Relaxed structures: MgCdZn2O4

A uniaxial stress strained MgCdZn2O4 along [010]. Positive strain is tensile. Indices refer to the conventional cell of the ordered crystal (Amm2). The atoms and the rest of the lattice relaxed, so that the only stress is the imposed one.

MgCdZn2O4 (Amm2), relaxed in r2SCAN+D3(BJ) (VASP):
{"group": "Amm2", "cell": {"a": 3.317, "b": 7.816, "c": 8.236}, "sites": [["Cd", "2a", 0, 0, 0.6817], ["Mg", "2a", 0, 0, 0.3154], ["O", "2b", 0.5, 0, 0.1866], ["O", "2b", 0.5, 0, 0.8416], ["O", "4d", 0, 0.1892, 0.4798], ["Zn", "4e", 0.5, 0.18, 0.0076]]}

MgCdZn2O4 (Amm2), relaxed in PBE+D4 (CP2K):
{"group": "Amm2", "cell": {"a": 3.357, "b": 7.9, "c": 8.341}, "sites": [["Cd", "2a", 0, 0, 0.6829], ["Mg", "2a", 0, 0, 0.3134], ["O", "2b", 0.5, 0, 0.1849], ["O", "2b", 0.5, 0, 0.8418], ["O", "4d", 0, 0.1887, 0.4808], ["Zn", "4e", 0.5, 0.1806, 0.0077]]}

MgCdZn2O4 (Amm2), -0.75% uniaxial strain along [010], relaxed in PBE (VASP):
{"group": "Amm2", "cell": {"a": 3.365, "b": 7.934, "c": 8.38}, "sites": [["Cd", "2a", 0, 0, 0.6817], ["Mg", "2a", 0, 0, 0.3154], ["O", "2b", 0.5, 0, 0.1865], ["O", "2b", 0.5, 0, 0.8409], ["O", "4d", 0, 0.1884, 0.4805], ["Zn", "4e", 0.5, 0.1796, 0.0073]]}

MgCdZn2O4 (Amm2), -0.75% uniaxial strain along [010], relaxed in r2SCAN+D3(BJ) (VASP):
{"group": "Amm2", "cell": {"a": 3.328, "b": 7.757, "c": 8.244}, "sites": [["Cd", "2a", 0, 0, 0.6822], ["Mg", "2a", 0, 0, 0.315], ["O", "2b", 0.5, 0, 0.1871], ["O", "2b", 0.5, 0, 0.8409], ["O", "4d", 0, 0.1897, 0.4798], ["Zn", "4e", 0.5, 0.1804, 0.0076]]}

MgCdZn2O4 (Amm2), -0.75% uniaxial strain along [010], relaxed in PBE+D4 (CP2K):
{"group": "Amm2", "cell": {"a": 3.368, "b": 7.84, "c": 8.35}, "sites": [["Cd", "2a", 0, 0, 0.6833], ["Mg", "2a", 0, 0, 0.3132], ["O", "2b", 0.5, 0, 0.1854], ["O", "2b", 0.5, 0, 0.841], ["O", "4d", 0, 0.1892, 0.4807], ["Zn", "4e", 0.5, 0.181, 0.0078]]}

MgCdZn2O4 (Amm2), +0.75% uniaxial strain along [010], relaxed in PBE (VASP):
{"group": "Amm2", "cell": {"a": 3.345, "b": 8.054, "c": 8.358}, "sites": [["Cd", "2a", 0, 0, 0.6807], ["Mg", "2a", 0, 0, 0.316], ["O", "2b", 0.5, 0, 0.1856], ["O", "2b", 0.5, 0, 0.8423], ["O", "4d", 0, 0.1876, 0.4805], ["Zn", "4e", 0.5, 0.1789, 0.0072]]}

MgCdZn2O4 (Amm2), +0.75% uniaxial strain along [010], relaxed in r2SCAN+D3(BJ) (VASP):
{"group": "Amm2", "cell": {"a": 3.306, "b": 7.874, "c": 8.227}, "sites": [["Cd", "2a", 0, 0, 0.6811], ["Mg", "2a", 0, 0, 0.3158], ["O", "2b", 0.5, 0, 0.1861], ["O", "2b", 0.5, 0, 0.8423], ["O", "4d", 0, 0.1889, 0.4798], ["Zn", "4e", 0.5, 0.1796, 0.0075]]}

MgCdZn2O4 (Amm2), +0.75% uniaxial strain along [010], relaxed in PBE+D4 (CP2K):
{"group": "Amm2", "cell": {"a": 3.347, "b": 7.959, "c": 8.331}, "sites": [["Cd", "2a", 0, 0, 0.6825], ["Mg", "2a", 0, 0, 0.3135], ["O", "2b", 0.5, 0, 0.1844], ["O", "2b", 0.5, 0, 0.8426], ["O", "4d", 0, 0.1882, 0.4808], ["Zn", "4e", 0.5, 0.1803, 0.0077]]}

MgCdZn2O4 (Amm2), +1.5% uniaxial strain along [010], relaxed in PBE (VASP):
{"group": "Amm2", "cell": {"a": 3.335, "b": 8.114, "c": 8.347}, "sites": [["Cd", "2a", 0, 0, 0.6802], ["Mg", "2a", 0, 0, 0.3163], ["O", "2b", 0.5, 0, 0.1852], ["O", "2b", 0.5, 0, 0.8429], ["O", "4d", 0, 0.1873, 0.4806], ["Zn", "4e", 0.5, 0.1786, 0.0071]]}

MgCdZn2O4 (Amm2), +1.5% uniaxial strain along [010], relaxed in r2SCAN+D3(BJ) (VASP):
{"group": "Amm2", "cell": {"a": 3.296, "b": 7.933, "c": 8.217}, "sites": [["Cd", "2a", 0, 0, 0.6806], ["Mg", "2a", 0, 0, 0.316], ["O", "2b", 0.5, 0, 0.1856], ["O", "2b", 0.5, 0, 0.843], ["O", "4d", 0, 0.1884, 0.4799], ["Zn", "4e", 0.5, 0.1793, 0.0075]]}

MgCdZn2O4 (Amm2), +1.5% uniaxial strain along [010], other dimensions held, relaxed in PBE (VASP):
{"group": "Amm2", "cell": {"a": 3.355, "b": 8.114, "c": 8.369}, "sites": [["Cd", "2a", 0, 0, 0.6806], ["Mg", "2a", 0, 0, 0.3161], ["O", "2b", 0.5, 0, 0.1854], ["O", "2b", 0.5, 0, 0.8424], ["O", "4d", 0, 0.1876, 0.4809], ["Zn", "4e", 0.5, 0.1787, 0.0068]]}

MgCdZn2O4 (Amm2), +1.5% uniaxial strain along [010], other dimensions held, relaxed in r2SCAN+D3(BJ) (VASP):
{"group": "Amm2", "cell": {"a": 3.317, "b": 7.933, "c": 8.236}, "sites": [["Cd", "2a", 0, 0, 0.681], ["Mg", "2a", 0, 0, 0.3157], ["O", "2b", 0.5, 0, 0.1858], ["O", "2b", 0.5, 0, 0.8425], ["O", "4d", 0, 0.1888, 0.4799], ["Zn", "4e", 0.5, 0.1794, 0.0075]]}

MgCdZn2O4 (Amm2), +1.5% uniaxial strain along [010], other dimensions held, relaxed in PBE+D4 (CP2K):
{"group": "Amm2", "cell": {"a": 3.357, "b": 8.018, "c": 8.341}, "sites": [["Cd", "2a", 0, 0, 0.6825], ["Mg", "2a", 0, 0, 0.3134], ["O", "2b", 0.5, 0, 0.1841], ["O", "2b", 0.5, 0, 0.8428], ["O", "4d", 0, 0.1881, 0.4812], ["Zn", "4e", 0.5, 0.1801, 0.0074]]}
